Relaxed structures: InGaSe3

In InGaSe3, a fraction x of the Se atoms was replaced by Te. Every composition used one cell of 10 atoms with 6 of these sites, and the atoms and the lattice relaxed.

InGaSe3 (Cmc21), relaxed in HSE06+D3(BJ):
{"group": "Cmc2_1", "cell": {"a": 3.903, "b": 19.685, "c": 6.383}, "sites": [["Ga", "4a", 0, 0.3849, 0.9411], ["In", "4a", 0, 0.1642, 0.9992], ["Se", "4a", 0, 0.0601, 0.2897], ["Se", "4a", 0, 0.2775, 0.7526], ["Se", "4a", 0, 0.4021, 0.3063]]}

In2Ga2TeSe5 (Cm), relaxed in r2SCAN+D3(BJ):
{"group": "Cm", "cell": {"a": 20.56, "b": 4.008, "c": 6.496, "beta": 90.35}, "sites": [["Ga", "2a", 0.1185, 0.5, 0.4389], ["Ga", "2a", 0.3792, 0, 0.9457], ["In", "2a", 0.1669, 0, 0.9985], ["In", "2a", 0.3311, 0.5, 0.5001], ["Se", "2a", 0.0668, 0, 0.2892], ["Se", "2a", 0.1047, 0.5, 0.8015], ["Se", "2a", 0.2212, 0.5, 0.2526], ["Se", "2a", 0.2762, 0, 0.7549], ["Se", "2a", 0.3922, 0, 0.3066], ["Te", "2a", 0.4431, 0.5, 0.7898]]}

In2Ga2TeSe5 (Cm), relaxed in rVV10:
{"group": "Cm", "cell": {"a": 20.536, "b": 4.109, "c": 6.625, "beta": 90.5}, "sites": [["Ga", "2a", 0.1153, 0.5, 0.4389], ["Ga", "2a", 0.3825, 0, 0.948], ["In", "2a", 0.1658, 0, 0.9958], ["In", "2a", 0.3325, 0.5, 0.4983], ["Se", "2a", 0.0624, 0, 0.2868], ["Se", "2a", 0.1008, 0.5, 0.8023], ["Se", "2a", 0.2204, 0.5, 0.2528], ["Se", "2a", 0.2771, 0, 0.7551], ["Se", "2a", 0.3964, 0, 0.3096], ["Te", "2a", 0.4469, 0.5, 0.79]]}

In2Ga2TeSe5 (Cm), relaxed in HSE06+D3(BJ):
{"group": "Cm", "cell": {"a": 19.939, "b": 3.977, "c": 6.429, "beta": 90.41}, "sites": [["Ga", "2a", 0.1158, 0.5, 0.4383], ["Ga", "2a", 0.3814, 0, 0.9466], ["In", "2a", 0.1656, 0, 0.9985], ["In", "2a", 0.3328, 0.5, 0.5003], ["Se", "2a", 0.0624, 0, 0.2873], ["Se", "2a", 0.1018, 0.5, 0.8032], ["Se", "2a", 0.2213, 0.5, 0.2517], ["Se", "2a", 0.276, 0, 0.7532], ["Se", "2a", 0.396, 0, 0.3093], ["Te", "2a", 0.447, 0.5, 0.7893]]}

In2Ga2Te3Se3 (Cm), relaxed in rVV10:
{"group": "Cm", "cell": {"a": 20.95, "b": 4.157, "c": 6.938, "beta": 96.38}, "sites": [["Ga", "2a", 0.1204, 0.5, 0.4071], ["Ga", "2a", 0.3871, 0, 0.9673], ["In", "2a", 0.1604, 0, 0.9922], ["In", "2a", 0.336, 0.5, 0.5149], ["Se", "2a", 0.0661, 0, 0.2513], ["Se", "2a", 0.2213, 0.5, 0.2447], ["Se", "2a", 0.4373, 0.5, 0.8356], ["Te", "2a", 0.088, 0.5, 0.7632], ["Te", "2a", 0.2721, 0, 0.7526], ["Te", "2a", 0.4114, 0, 0.3487]]}

In2Ga2Te3Se3 (Cm), relaxed in HSE06+D3(BJ):
{"group": "Cm", "cell": {"a": 20.309, "b": 4.023, "c": 6.716, "beta": 96.64}, "sites": [["Ga", "2a", 0.1215, 0.5, 0.4066], ["Ga", "2a", 0.3861, 0, 0.9681], ["In", "2a", 0.1605, 0, 0.9922], ["In", "2a", 0.3359, 0.5, 0.5163], ["Se", "2a", 0.0668, 0, 0.2507], ["Se", "2a", 0.2226, 0.5, 0.2432], ["Se", "2a", 0.4364, 0.5, 0.8365], ["Te", "2a", 0.0879, 0.5, 0.7623], ["Te", "2a", 0.2708, 0, 0.7507], ["Te", "2a", 0.4115, 0, 0.3509]]}

In2Ga2Te5Se (Cm), relaxed in r2SCAN+D3(BJ):
{"group": "Cm", "cell": {"a": 21.726, "b": 4.157, "c": 6.917, "beta": 94.01}, "sites": [["Ga", "2a", 0.1203, 0.5, 0.9115], ["Ga", "2a", 0.3823, 0, 0.4645], ["In", "2a", 0.163, 0, 0.4847], ["In", "2a", 0.339, 0.5, 0.025], ["Se", "2a", 0.4297, 0.5, 0.3327], ["Te", "2a", 0.0611, 0, 0.7515], ["Te", "2a", 0.0967, 0.5, 0.2711], ["Te", "2a", 0.226, 0.5, 0.7442], ["Te", "2a", 0.276, 0, 0.2543], ["Te", "2a", 0.4059, 0, 0.8382]]}

In2Ga2Te5Se (Cm), relaxed in rVV10:
{"group": "Cm", "cell": {"a": 21.629, "b": 4.255, "c": 7.056, "beta": 94.3}, "sites": [["Ga", "2a", 0.1178, 0.5, 0.912], ["Ga", "2a", 0.3852, 0, 0.4672], ["In", "2a", 0.1608, 0, 0.4812], ["In", "2a", 0.341, 0.5, 0.0242], ["Se", "2a", 0.4343, 0.5, 0.334], ["Te", "2a", 0.0571, 0, 0.7496], ["Te", "2a", 0.0917, 0.5, 0.2701], ["Te", "2a", 0.2257, 0.5, 0.743], ["Te", "2a", 0.2761, 0, 0.254], ["Te", "2a", 0.4103, 0, 0.8422]]}

In2Ga2Te5Se (Cm), relaxed in HSE06+D3(BJ):
{"group": "Cm", "cell": {"a": 20.918, "b": 4.112, "c": 6.828, "beta": 94.4}, "sites": [["Ga", "2a", 0.1155, 0.5, 0.5325], ["Ga", "2a", 0.3807, 0, 0.0876], ["In", "2a", 0.1594, 0, 0.9751], ["In", "2a", 0.3393, 0.5, 0.5183], ["Se", "2a", 0.0663, 0, 0.6658], ["Te", "2a", 0.0897, 0.5, 0.1564], ["Te", "2a", 0.2251, 0.5, 0.7475], ["Te", "2a", 0.2729, 0, 0.2588], ["Te", "2a", 0.4086, 0, 0.7298], ["Te", "2a", 0.4424, 0.5, 0.2505]]}
